Relaxed structures: SnHgSeTe

Biaxial strain was applied to a sheet of SnHgSeTe in its plane. Positive strain is tensile. Only the atoms relaxed in the strained cells.

A sheet of SnHgSeTe, relaxed in PBEsol (GPAW):
4
Lattice="4.3815 0 0 -2.1907 3.7945 0 0 0 18.2166" pbc="T T F"
Te 0 2.53 6.636
Hg 0 0 7.62
Sn 0 0 10.44
Se 0 2.53 11.642

A sheet of SnHgSeTe, +0.75% biaxial strain in its plane, relaxed in PBEsol (GPAW):
4
Lattice="4.4147 0 0 -2.2074 3.8233 0 0 0 18.2166" pbc="T T F"
Te 0 2.549 6.667
Hg 0 0 7.61
Sn 0 0 10.441
Se 0 2.549 11.619

A sheet of SnHgSeTe, +1.5% biaxial strain in its plane, relaxed in PBEsol (GPAW):
4
Lattice="4.4476 0 0 -2.2238 3.8517 0 0 0 18.2166" pbc="T T F"
Te 0 2.568 6.696
Hg 0 0 7.602
Sn 0 0 10.442
Se 0 2.568 11.597

A sheet of SnHgSeTe, +2.25% biaxial strain in its plane, relaxed in PBEsol (GPAW):
4
Lattice="4.4805 0 0 -2.2402 3.8802 0 0 0 18.2166" pbc="T T F"
Te 0 2.587 6.724
Hg 0 0 7.595
Sn 0 0 10.445
Se 0 2.587 11.574
